Crystal record: V4GeSn3 (Amm2)

V4GeSn3 was derived from Si4GeSn3 (Amm2; itself made from Si by substitution) by replacing Si by V.

How was it computed?
The geometry is from r2SCAN (our DFT code, 500 eV cutoff) under symmetry constraints. Values from PBEsol (our DFT code) follow a separate relaxation.

Computing times, on virtual CPUs of a shared AMD EPYC server
Method | k-points | One run
r2SCAN (our DFT code) | 9×5×5 | 71 s on 1 CPU
PBEsol (our DFT code) | 9×5×5 | 46 s on 1 CPU
HLE17 (VASP) | 9×5×5 | not given
r2SCAN+rVV10 (our DFT code) | 9×5×5 | 39 s on 1 CPU
HSE06 (VASP) | 5×3×3 | not given
One run is the wall time to compute the 8-atom cell from scratch, at fixed geometry with those k-points, plus any analysis of its bands, orbitals and charges, which differs between methods.

An atom moved by 1.8 Å as the cell relaxed, so its bonds may not be those that it was built with. The cell's proportions changed by 28% as it relaxed. A machine-learned potential finds that this structure, once disturbed, distorts and gains at least 224 meV per atom. The density of states is a broadened average over interpolated bands, and can be 20% or more from the value at the Fermi level itself.

Where are the atoms?
{"space_group": "Amm2 (No. 38)", "abc_angstrom": [4.112, 6.474, 11.652], "angles": [90, 90, 90], "sites": [["V", "2a", 0, 0, 0.3863], ["V", "4d", 0, 0.251, 0.2212], ["V", "2a", 0, 0, 0.5658], ["Ge", "2b", 0.5, 0, 0.253], ["Sn", "4e", 0.5, 0.2311, 0.0294], ["Sn", "2b", 0.5, 0, 0.7936]]}

What does the calculation predict?
Formation energy (eV/atom): r2SCAN gives 0.447, PBEsol gives 0.364
Volume per atom (Å³): r2SCAN gives 19.39, PBEsol gives 19.02
Density of states at E_F (states/eV per atom): r2SCAN gives 1.09, PBEsol gives 1.05
Highest phonon at Γ (cm⁻¹): r2SCAN gives 286, PBEsol gives 297

It has no band gap in r2SCAN, and the states at the Fermi level are mainly V d. The hybrid HSE06 in our DFT code has no result, as its relaxation didn't settle in 14 steps. The hybrid HISS+SOC in our DFT code has no result, as it relaxes the crystal to another structure.

What is known of its stability?
At 0 K, r2SCAN finds it unstable, with imaginary vibration at the zone centre (down to 90i cm⁻¹). In r2SCAN it is unstable against its elements.